Relaxed structures: In2AlP2As

One point defect at a time was put into In2AlP2As: Al-on-P antisite (next to 1 Al and 3 In); As vacancy; Al-on-As antisite. The perfect cell has 24 atoms. Its lattice was held, and the atoms relaxed.

A neutral Al-on-P antisite (next to 1 Al and 3 In) in In2AlP2As (P3m1), 24-atom cell, relaxed in PBE (VASP):
{"group": "P3m1", "cell": {"a": 8.306, "c": 10.21}, "sites": [["Al", "1a", 0, 0, 0.1091], ["Al", "1a", 0, 0, 0.3525], ["Al", "3d", 0.0005, 0.5003, 0.3332], ["As", "1b", "1/3", "2/3", 0.7615], ["As", "3d", 0.3383, 0.1692, 0.7465], ["In", "1b", "1/3", "2/3", 0.0182], ["In", "1c", "2/3", "1/3", 0.6403], ["In", "3d", 0.1694, 0.3388, 0.6553], ["In", "3d", 0.339, 0.1695, 0.0033], ["P", "1c", "2/3", "1/3", 0.3913], ["P", "3d", 0.1691, 0.3381, 0.404], ["P", "3d", 0.5008, 0.0016, 0.1001]]}

A neutral As vacancy in In2AlP2As (P3m1), 24-atom cell, spin-polarized, relaxed in PBE (VASP):
{"group": "P3m1", "cell": {"a": 8.306, "c": 10.21}, "sites": [["Al", "1c", "2/3", "1/3", 0.3394], ["Al", "3d", 0.1677, 0.3353, 0.332], ["As", "3d", 0.5068, 0.0136, 0.7425], ["In", "1a", 0, 0, 0.0547], ["In", "1b", "1/3", "2/3", 0.6637], ["In", "3d", 0.2798, 0.1399, 0.6566], ["In", "3d", 0.5041, 0.0083, 0.0014], ["P", "1b", "1/3", "2/3", 0.4027], ["P", "1c", "2/3", "1/3", 0.1041], ["P", "3d", 0.1719, 0.3439, 0.0963], ["P", "3d", 0.3294, 0.1647, 0.3987]]}

A neutral Al-on-As antisite in In2AlP2As (P3m1), 24-atom cell, relaxed in PBE (VASP):
{"group": "P3m1", "cell": {"a": 8.306, "c": 10.21}, "sites": [["Al", "1a", 0, 0, 0.7676], ["Al", "1c", "2/3", "1/3", 0.327], ["Al", "3d", 0.1687, 0.3375, 0.3342], ["As", "3d", 0.5019, 0.0038, 0.753], ["In", "1a", 0, 0, 0.0207], ["In", "1b", "1/3", "2/3", 0.6577], ["In", "3d", 0.0016, 0.5008, 0.0148], ["In", "3d", 0.3294, 0.1647, 0.6427], ["P", "1b", "1/3", "2/3", 0.4058], ["P", "1c", "2/3", "1/3", 0.0963], ["P", "3d", 0.1679, 0.3358, 0.1042], ["P", "3d", 0.3357, 0.1679, 0.3927]]}
